Relaxed structures: Mg2CdZn2O5

One point defect at a time was put into Mg2CdZn2O5: Cd-on-Zn antisite (site 1 of 2); Cd interstitial; H interstitial. The perfect cell has 30 atoms. Its lattice was held, and the atoms relaxed.

Mg2CdZn2O5 (Cm), relaxed in r2SCAN (VASP):
{"group": "Cm", "cell": {"a": 5.677, "b": 3.277, "c": 13.733, "beta": 97.92}, "sites": [["Cd", "2a", 0.0017, 0, 0.0059], ["Mg", "2a", 0.1986, 0, 0.5947], ["Mg", "2a", 0.4032, 0, 0.2122], ["O", "2a", 0.0552, 0, 0.1683], ["O", "2a", 0.1432, 0.5, 0.9305], ["O", "2a", 0.2473, 0, 0.7391], ["O", "2a", 0.3504, 0.5, 0.5499], ["O", "2a", 0.4519, 0, 0.3565], ["Zn", "2a", 0.0965, 0.5, 0.7876], ["Zn", "2a", 0.302, 0.5, 0.4053]]}

Mg2CdZn2O5 (started in Cm), relaxed in PBEsol (Quantum ESPRESSO) (doubtful: it relaxed to a cell whose proportions differ from the given one's by over 8%):
{"group": "R3m", "cell": {"a": 3.278, "c": 40.668}, "sites": [["Cd", "3a", 0, 0, 0.9981], ["Mg", "3a", 0, 0, 0.5962], ["Mg", "3a", 0, 0, 0.8018], ["O", "3a", 0, 0, 0.15], ["O", "3a", 0, 0, 0.3564], ["O", "3a", 0, 0, 0.5477], ["O", "3a", 0, 0, 0.7533], ["O", "3a", 0, 0, 0.9441], ["Zn", "3a", 0, 0, 0.1982], ["Zn", "3a", 0, 0, 0.4041]]}

A neutral Cd-on-Zn antisite (site 1 of 2) in Mg2CdZn2O5 (Cm), 30-atom cell, relaxed in r2SCAN (VASP):
30
Lattice="0 5.6767 0 4.9161 2.8383 0 -1.6387 -0.9461 -13.6022" pbc="T T T"
Cd 0.003 1.888 -13.543
Cd 3.285 1.896 -13.53
Cd 1.637 4.735 -13.543
O -0.005 1.868 -11.348
O 3.291 1.9 -11.34
O 1.615 4.738 -11.348
Mg 1.655 0.955 -10.764
Mg -0.004 3.755 -10.765
Mg 3.25 3.796 -10.765
O 1.776 1.025 -8.826
O -0.006 3.613 -8.827
O 3.126 3.865 -8.827
Cd -0.008 -0.005 -8.115
Zn 1.632 2.834 -8.072
Zn 3.271 5.673 -8.072
O 1.64 2.839 -6.102
O 3.279 5.678 -6.102
O 0.002 0.001 -5.95
Mg 0.001 1.91 -5.462
Mg 3.265 1.885 -5.462
Mg 1.655 4.723 -5.462
O 0.006 1.91 -3.514
O 3.275 1.891 -3.514
O 1.658 4.727 -3.514
Zn 1.639 0.946 -2.882
Zn 0.008 3.798 -2.874
Zn 3.293 3.784 -2.874
O 1.637 0.945 -0.953
O 0.003 3.791 -0.942
O 3.284 3.784 -0.942

A neutral Cd-on-Zn antisite (site 1 of 2) in Mg2CdZn2O5 (Cm), 30-atom cell, relaxed in PBEsol (Quantum ESPRESSO) (doubtful: it relaxed to a cell whose proportions differ from the given one's by over 8%):
30
Lattice="0 5.6774 0 4.9168 2.8387 0 -1.6389 -0.9462 -13.5562" pbc="T T T"
Cd 0 1.887 -13.5
Cd 3.283 1.895 -13.486
Cd 1.634 4.734 -13.5
O 0 1.873 -11.318
O 3.296 1.903 -11.31
O 1.622 4.741 -11.318
Mg 1.659 0.958 -10.738
Mg 0.002 3.761 -10.738
Mg 3.258 3.798 -10.738
O 1.78 1.028 -8.789
O 0 3.62 -8.789
O 3.136 3.867 -8.789
Cd -0.001 -0.001 -8.093
Zn 1.639 2.838 -8.043
Zn 3.277 5.678 -8.043
O 1.639 2.838 -6.081
O 3.278 5.678 -6.081
O 0 0 -5.937
Mg 0 1.909 -5.448
Mg 3.264 1.885 -5.447
Mg 1.653 4.722 -5.448
O -0.002 1.906 -3.49
O 3.268 1.887 -3.49
O 1.65 4.723 -3.49
Zn 1.629 0.941 -2.873
Zn 0 3.796 -2.863
Zn 3.287 3.78 -2.863
O 1.635 0.944 -0.945
O 0 3.79 -0.932
O 3.282 3.783 -0.932

A neutral H interstitial in Mg2CdZn2O5 (Cm), 30-atom cell, relaxed in r2SCAN (VASP):
31
Lattice="0 5.6767 0 4.9161 2.8383 0 -1.6387 -0.9461 -13.6022" pbc="T T T"
Cd 0.004 1.789 -13.487
Cd 3.155 1.961 -13.406
Cd 1.769 4.799 -13.403
O -0.004 1.918 -11.249
O 3.275 1.922 -11.213
O 1.637 4.759 -11.212
Mg 1.628 0.979 -10.654
Mg -0.003 3.808 -10.667
Mg 3.282 3.817 -10.647
O 1.631 0.998 -8.7
O -0.005 3.832 -8.704
O 3.274 3.835 -8.691
Zn -0.003 0.047 -8.076
Zn 1.633 2.888 -8.075
Zn 3.269 5.731 -8.079
O 0.008 0.071 -6.104
O 1.637 2.895 -6.102
O 3.268 5.749 -6.106
Mg -0.015 1.967 -5.543
Mg 3.29 1.967 -5.541
Mg 1.639 4.784 -5.536
O -0.021 1.985 -3.573
O 3.306 1.985 -3.571
O 1.643 4.792 -3.574
Zn 1.641 1.065 -3.125
Zn -0.001 3.859 -2.884
Zn 3.288 3.858 -2.883
H 1.648 5.351 -1.353
O 1.643 6.317 -1.16
O 0.094 3.86 -0.93
O 3.19 3.862 -0.93

A neutral H interstitial in Mg2CdZn2O5 (Cm), 30-atom cell, relaxed in PBEsol (Quantum ESPRESSO) (doubtful: it relaxed to a cell whose proportions differ from the given one's by over 8%):
31
Lattice="0 5.6774 0 4.9168 2.8387 0 -1.6389 -0.9462 -13.5562" pbc="T T T"
Cd 0.001 1.8 -13.442
Cd 3.136 1.97 -13.367
Cd 1.783 4.809 -13.365
O -0.001 1.916 -11.231
O 3.277 1.923 -11.194
O 1.64 4.761 -11.193
Mg 1.632 0.979 -10.629
Mg -0.001 3.808 -10.647
Mg 3.284 3.817 -10.624
O 1.636 0.996 -8.666
O 0 3.831 -8.675
O 3.279 3.834 -8.659
Zn 0.002 0.045 -8.051
Zn 3.276 5.73 -8.051
Zn 1.637 2.887 -8.05
O 0.006 0.068 -6.085
O 1.638 2.895 -6.083
O 3.271 5.748 -6.085
Mg -0.012 1.964 -5.525
Mg 3.288 1.965 -5.523
Mg 1.639 4.786 -5.521
O 1.639 4.798 -3.551
O -0.021 1.986 -3.544
O 3.298 1.986 -3.543
Zn 1.638 1.066 -3.088
Zn -0.005 3.864 -2.879
Zn 3.283 3.864 -2.879
H 1.644 5.314 -1.318
O 1.64 6.306 -1.128
O 0.102 3.872 -0.926
O 3.177 3.874 -0.926
